Trigonal ZrNbN2 from first principles

ZrNbN2 was derived from TiNbN2 (P3m1; itself made from NbN by substitution) by replacing Ti by Zr.

Method
We optimised the atoms and lattice with plane-wave LDA in VASP, keeping the symmetry.

Computing times, on virtual CPUs of a shared server
Method | k-points | One run
LDA (VASP) | 14×14×7 | 86 s on 1 CPU
One run is the wall time to compute the 4-atom cell from scratch, at fixed geometry with those k-points, plus any analysis of its bands, orbitals and charges, which differs between methods.

A machine-learned potential finds that this structure, once disturbed, distorts and gains at least 9 meV per atom. The Fermi velocity is from interpolated bands, which at times puts it 10 to 20% too low. The density of states is a broadened average over interpolated bands, and can be 20% or more from the value at the Fermi level itself.

Properties
Property | LDA
Formation energy (eV/atom) | −1.304
Volume per atom (Å³) | 13.67
Density of states at E_F (states/eV per atom) | 0.81
Mean Fermi velocity (10⁵ m/s) | 2.7

It has no band gap in LDA, and the states at the Fermi level are mainly Nb d and Zr d. The machine-learned potential MACE-MPA-0 has no result, as it relaxes the crystal to another structure.

Experiment
A sample of this composition has been made, with a cell that fits Fm-3m (Duwez et al., 1950).

Structure
The crystal is trigonal, P3m1 (No. 156), with a = 3.283 Å, c = 5.857 Å. Its sites are N 1b (1/3, 2/3, 0.373), 1c (2/3, 1/3, 0.858); Zr 1b (1/3, 2/3, 0.019); Nb 1c (2/3, 1/3, 0.520).